Ca3Fe2O6 (I4/mmm)

The starting structure is that of Sr3Fe2O6 (I4/mmm), with Sr replaced by Ca.

Method
VASP relaxed the atoms and the lattice in PBE+U, with PBE PAW potentials (O, Ca_pv, Fe_pv), a 520 eV cutoff, Gaussian smearing of 0.05 eV, U = 5.3 eV on Fe d and 4×4×4 k-points along the computed cell's own vectors. r2SCAN was run once at that geometry, with no U, from the same starting spins. The spins are collinear and spin–orbit coupling is left out, so no moment has an orbital part. An atom's moment is the part within a sphere round it, so the atoms' moments needn't add up to the cell's. In a test, such moments on V to Ni lay typically 0.2 to 0.4 μB from measured ordered moments. In a test, a search of spin orders like the one below ended with antiparallel spins for three in four known antiferromagnets, and with parallel ones for seven in eight ferromagnets.

Computing times, on virtual CPUs of a shared server
Method | k-points | Work | Runs | Total CPU time
PBE+U (VASP) | 4×4×4 | 1 cell of 22 atoms, relaxed | 8 | 2.5 h
r2SCAN (VASP) | 4×4×4 | 1 cell of 22 atoms, fixed geometry | 1 | 46 min
A total includes any relaxation, mostly from another method's geometry, and further runs for band edges, spin states, other properties or references, whose cells and meshes can differ.

A machine-learned potential finds that the relaxed structure, once disturbed, distorts and gains about 10 meV per atom or more. The PBE+U formation energy is against the pure elements, each relaxed by the same method but with no U on Fe. It includes the fitted corrections of Wang et al. (2021) that the Materials Project uses: −0.687 eV for each O and −2.256 eV for each Fe. In a test on known compounds, such values lay typically 0.05 eV per atom from measured enthalpies, and over 0.18 in one case of ten. It doesn't show whether the crystal is stable against other compounds.

Results
Net spin moment of the 22-atom cell: PBE+U gives 0.00 μB, r2SCAN gives 0.00 μB
Formation energy: PBE+U gives −2.579 eV/atom
Volume: PBE+U gives 12.83 Å³ per atom

In PBE+U the state given has antiparallel spins that cancel, and a gap at the computed k-points. Its spins started with sizes of 5 μB on Fe. The cell was doubled to hold this order. The crystal was first relaxed from a start with parallel spins, and two other patterns of signs were then tried at that geometry. The lower lay 181 meV per atom of Fe below the first state, so it was relaxed in its turn and is the one given. The first had parallel spins, with a net moment of 20.00 μB for this cell. An order that wasn't tried may lie lower. The relaxation kept the symmetry of the atoms and their starting spins. Any distortions of under 0.02 Å were then averaged out.

Structure
The crystal is tetragonal (I4/mmm). Its 22-atom cell in extended XYZ format, in Å:
22
Lattice="3.8559 3.8559 0 -3.8559 3.8559 0 -1.9279 1.9279 9.4908" pbc="T T T"
O -1.928 5.784 5.673
O 0 3.856 3.818
O -1.928 7.712 7.938
O -3.856 5.784 7.938
O 0 1.928 1.553
O 1.928 3.856 1.553
O -1.928 1.928 5.673
O -3.856 3.856 3.818
O -1.928 3.856 7.938
O 0 5.784 7.938
O 0 5.784 1.553
O -1.928 3.856 1.553
Ca -1.928 5.784 3.44
Ca 0 3.856 6.051
Ca 1.928 1.928 0
Ca -1.928 1.928 3.44
Ca -3.856 3.856 6.051
Ca -1.928 1.928 0
Fe -1.928 5.784 7.569
Fe 0 3.856 1.921
Fe -1.928 1.928 7.569
Fe -3.856 3.856 1.921

Spin moments in μB, in the same order of atoms:
PBE+U: 0.15 −0.15 0.00 0.00 0.00 0.00 −0.15 0.15 0.00 0.00 0.00 0.00 0.02 −0.02 0.00 −0.02 0.02 0.00 4.13 −4.13 −4.13 4.13
r2SCAN: 0.19 −0.19 0.00 0.00 0.00 0.00 −0.19 0.19 0.00 0.00 0.00 0.00 0.02 −0.02 0.00 −0.02 0.02 0.00 3.85 −3.85 −3.85 3.85